Mg2CrSeO8 (Amm2)

This crystal was derived from MgCrO4 (Cmcm) by replacing 50% of the Cr by Mo in an ordered pattern, then replacing Mo by Se.

Method
VASP relaxed the cell in PBEsol, with PBE PAW potentials (O, Mg, Cr_pv, Se), a 520 eV cutoff, Gaussian smearing of 0.02 eV. That geometry also served for the hybrid HSEsol (VASP). A copy was also relaxed with local-orbital PBE+U (SIESTA; U = 4 eV on Cr 3d) and the machine-learned potential CHGNet 0.3.0.

Computing times, on virtual CPUs of a shared server
Method | k-points | One run
PBEsol (VASP) | 6×6×4 | not given
PBE+U (SIESTA) | 6×6×4 | 1.8 min on 4 CPUs
HSEsol (VASP) | 3×3×3 | not given
CHGNet 0.3.0 | n/a | under 1 s on 1 CPU
One run is the wall time to compute the 12-atom cell from scratch, at fixed geometry with those k-points, plus any analysis of its bands, orbitals and charges, which differs between methods.

The properties listed below are for a state with no moment on Cr.

Structure
The crystal is orthorhombic (Amm2). Its primitive cell in extended XYZ format, in Å:
12
Lattice="0 2.728 4.1401 0 2.728 -4.1401 -6.4488 0 0" pbc="T T T"
O -4.837 4.085 -0.221
O -1.612 1.341 0.232
O -1.612 4.115 0.232
O -4.837 1.371 -0.221
O -6.218 2.728 -2.111
O -2.929 2.728 2.115
O -0.295 2.728 2.115
O -3.456 2.728 -2.111
Mg -0.02 2.728 -4.134
Mg -3.204 2.728 -4.134
Se -4.837 2.728 -1.223
Cr -1.612 2.728 1.182

Mg has 6 O at 2.04 to 2.14 Å; Cr has 4 O at 1.61 to 1.68 Å; Se has 4 O at 1.64 to 1.69 Å.

Properties
Property | Method and value
Band gap (eV) | PBEsol gives 2.58, HSEsol gives 3.82, PBE+U gives 2.60
Formation energy (eV/atom) | PBEsol gives −1.861
Volume per atom (Å³) | PBEsol gives 12.14, PBE+U gives 12.78, CHGNet 0.3.0 gives 12.67
Bulk modulus (GPa) | CHGNet 0.3.0 gives 50

In PBEsol the gap is direct; the valence edge is mainly O p; the conduction edge is mainly Cr d and O p.

Stability
At 0 K, CHGNet 0.3.0 finds no imaginary vibration in a supercell of 48 atoms.